Relaxed structures: Pt3Pd

In Pt3Pd, every Pt atom was replaced by Na or Ni. Each began in the structure of Pt3Pd, and the atoms and the lattice relaxed within its symmetry.

Pt3Pd (I4/mmm), relaxed in vdW-DF-C09 (SIESTA):
{"group": "I4/mmm", "cell": {"a": 3.919, "c": 7.78}, "sites": [["Pd", "2a", 0, 0, 0], ["Pt", "2b", 0, 0, 0.5], ["Pt", "4d", 0, 0.5, 0.25]]}

Na3Pd (I4/mmm), relaxed in r2SCAN (our DFT code):
{"group": "I4/mmm", "cell": {"a": 5.053, "c": 7.144}, "sites": [["Na", "2b", 0, 0, 0.5], ["Na", "4d", 0, 0.5, 0.25], ["Pd", "2a", 0, 0, 0]]}

Na3Pd (started in I4/mmm), relaxed in PBEsol (our DFT code):
{"group": "Fm-3m", "cell": {"a": 7.12}, "sites": [["Na", "4b", 0, 0, 0.5], ["Na", "8c", 0.25, 0.25, 0.25], ["Pd", "4a", 0, 0, 0]]}

Na3Pd (I4/mmm), relaxed in HSE06 (our DFT code):
{"group": "I4/mmm", "cell": {"a": 5.108, "c": 7.249}, "sites": [["Na", "2b", 0, 0, 0.5], ["Na", "4d", 0, 0.5, 0.25], ["Pd", "2a", 0, 0, 0]]}

Na3Pd (I4/mmm), relaxed in vdW-DF-C09 (SIESTA):
{"group": "I4/mmm", "cell": {"a": 5.035, "c": 7.113}, "sites": [["Na", "2b", 0, 0, 0.5], ["Na", "4d", 0, 0.5, 0.25], ["Pd", "2a", 0, 0, 0]]}

Ni3Pd (I4/mmm), spin-polarized, relaxed in r2SCAN (our DFT code):
{"group": "I4/mmm", "cell": {"a": 3.61, "c": 7.204}, "sites": [["Ni", "2b", 0, 0, 0.5], ["Ni", "4d", 0, 0.5, 0.25], ["Pd", "2a", 0, 0, 0]]}

Ni3Pd (I4/mmm), spin-polarized, relaxed in PBEsol (our DFT code):
{"group": "I4/mmm", "cell": {"a": 3.588, "c": 7.166}, "sites": [["Ni", "2b", 0, 0, 0.5], ["Ni", "4d", 0, 0.5, 0.25], ["Pd", "2a", 0, 0, 0]]}

Ni3Pd (I4/mmm), spin-polarized, relaxed in HSE06 (our DFT code):
{"group": "I4/mmm", "cell": {"a": 3.681, "c": 7.307}, "sites": [["Ni", "2b", 0, 0, 0.5], ["Ni", "4d", 0, 0.5, 0.25], ["Pd", "2a", 0, 0, 0]]}

Ni3Pd (I4/mmm), spin-polarized, relaxed in vdW-DF-C09 (SIESTA):
{"group": "I4/mmm", "cell": {"a": 3.594, "c": 7.183}, "sites": [["Ni", "2b", 0, 0, 0.5], ["Ni", "4d", 0, 0.5, 0.25], ["Pd", "2a", 0, 0, 0]]}

Ni3Pd (I4/mmm), held on the lattice of Pt3Pd, spin-polarized, relaxed in r2SCAN (our DFT code):
{"group": "I4/mmm", "cell": {"a": 3.938, "c": 7.819}, "sites": [["Ni", "2b", 0, 0, 0.5], ["Ni", "4d", 0, 0.5, 0.25], ["Pd", "2a", 0, 0, 0]]}

Ni3Pd (I4/mmm), held on the lattice of Pt3Pd, spin-polarized, relaxed in PBEsol (our DFT code):
{"group": "I4/mmm", "cell": {"a": 3.91, "c": 7.783}, "sites": [["Ni", "2b", 0, 0, 0.5], ["Ni", "4d", 0, 0.5, 0.25], ["Pd", "2a", 0, 0, 0]]}

Ni3Pd (I4/mmm), held on the lattice of Pt3Pd, spin-polarized, relaxed in HSE06 (our DFT code):
{"group": "I4/mmm", "cell": {"a": 3.923, "c": 7.81}, "sites": [["Ni", "2b", 0, 0, 0.5], ["Ni", "4d", 0, 0.5, 0.25], ["Pd", "2a", 0, 0, 0]]}

Ni3Pd (I4/mmm), held on the lattice of Pt3Pd, spin-polarized, relaxed in vdW-DF-C09 (SIESTA):
{"group": "I4/mmm", "cell": {"a": 3.919, "c": 7.781}, "sites": [["Ni", "2b", 0, 0, 0.5], ["Ni", "4d", 0, 0.5, 0.25], ["Pd", "2a", 0, 0, 0]]}
